Relaxed structures: Nb2Mo2CN3

One point defect at a time was put into Nb2Mo2CN3: C-on-N antisite (site 2 of 3); Mo vacancy (next to 6 N). The perfect cell has 32 atoms. Its lattice was held, and the atoms relaxed.

Nb2Mo2CN3 (P3m1), relaxed in PBEsol (Quantum ESPRESSO):
{"group": "P3m1", "cell": {"a": 2.884, "c": 11.462}, "sites": [["C", "1a", 0, 0, 0.8671], ["Mo", "1b", "1/3", "2/3", 0.2508], ["Mo", "1b", "1/3", "2/3", 0.7498], ["N", "1a", 0, 0, 0.63], ["N", "1c", "2/3", "1/3", 0.1342], ["N", "1c", "2/3", "1/3", 0.3685], ["Nb", "1b", "1/3", "2/3", 0.5003], ["Nb", "1b", "1/3", "2/3", 0.9993]]}

A neutral C-on-N antisite (site 2 of 3) in Nb2Mo2CN3 (P3m1), 32-atom cell, relaxed in PBEsol (Quantum ESPRESSO):
{"group": "P3m1", "cell": {"a": 5.767, "c": 11.462}, "sites": [["C", "1a", 0, 0, 0.63], ["C", "1a", 0, 0, 0.867], ["C", "3d", 0.5009, 0.0018, 0.8677], ["Mo", "1c", "2/3", "1/3", 0.2511], ["Mo", "1c", "2/3", "1/3", 0.7501], ["Mo", "3d", 0.1667, 0.3334, 0.2506], ["Mo", "3d", 0.167, 0.3339, 0.7497], ["N", "1b", "1/3", "2/3", 0.1339], ["N", "1b", "1/3", "2/3", 0.3668], ["N", "3d", 0.0006, 0.5003, 0.6299], ["N", "3d", 0.333, 0.1665, 0.3686], ["N", "3d", 0.3334, 0.1667, 0.1343], ["Nb", "1c", "2/3", "1/3", 0.5009], ["Nb", "1c", "2/3", "1/3", 0.9993], ["Nb", "3d", 0.1665, 0.3331, 0.9989], ["Nb", "3d", 0.1667, 0.3334, 0.5007]]}

A neutral Mo vacancy (next to 6 N) in Nb2Mo2CN3 (P3m1), 32-atom cell, relaxed in PBEsol (Quantum ESPRESSO):
{"group": "P3m1", "cell": {"a": 5.767, "c": 11.462}, "sites": [["C", "1b", "1/3", "2/3", 0.8677], ["C", "3d", 0.3305, 0.1652, 0.8681], ["Mo", "1a", 0, 0, 0.7492], ["Mo", "3d", 0.0041, 0.5021, 0.2508], ["Mo", "3d", 0.5006, 0.0012, 0.7502], ["N", "1b", "1/3", "2/3", 0.6301], ["N", "1c", "2/3", "1/3", 0.1373], ["N", "1c", "2/3", "1/3", 0.3656], ["N", "3d", 0.1719, 0.3437, 0.3717], ["N", "3d", 0.174, 0.3481, 0.1291], ["N", "3d", 0.3324, 0.1662, 0.63], ["Nb", "1a", 0, 0, 0.0147], ["Nb", "1a", 0, 0, 0.4841], ["Nb", "3d", 0.0012, 0.5006, 0.499], ["Nb", "3d", 0.0017, 0.5009, 0.0012]]}
